Relaxed structures: MnFe2Al

One point defect at a time was put into MnFe2Al: Mn-on-Al antisite; Fe-on-Mn antisite. The perfect cell has 32 atoms. Its lattice was held, and the atoms relaxed.

MnFe2Al (Fm-3m), spin-polarized, relaxed in PBE (VASP):
{"group": "Fm-3m", "cell": {"a": 5.669}, "sites": [["Al", "4a", 0, 0, 0], ["Fe", "8c", 0.25, 0.25, 0.25], ["Mn", "4b", 0, 0, 0.5]]}

A neutral Mn-on-Al antisite in MnFe2Al (Fm-3m), 32-atom cell, spin-polarized, relaxed in PBE (VASP):
{"group": "Fm-3m", "cell": {"a": 11.338}, "sites": [["Al", "4b", 0, 0, 0.5], ["Al", "24d", 0, 0.25, 0.25], ["Fe", "32f", 0.1226, 0.1226, 0.1226], ["Fe", "32f", 0.1253, 0.1253, 0.3747], ["Mn", "4a", 0, 0, 0], ["Mn", "8c", 0.25, 0.25, 0.25], ["Mn", "24e", 0, 0, 0.2502]]}

A neutral Fe-on-Mn antisite in MnFe2Al (Fm-3m), 32-atom cell, spin-polarized, relaxed in PBE (VASP):
{"group": "Fm-3m", "cell": {"a": 11.338}, "sites": [["Al", "8c", 0.25, 0.25, 0.25], ["Al", "24e", 0, 0, 0.25], ["Fe", "4b", 0, 0, 0.5], ["Fe", "32f", 0.1248, 0.1248, 0.3752], ["Fe", "32f", 0.1249, 0.1249, 0.1249], ["Mn", "4a", 0, 0, 0], ["Mn", "24d", 0, 0.25, 0.25]]}
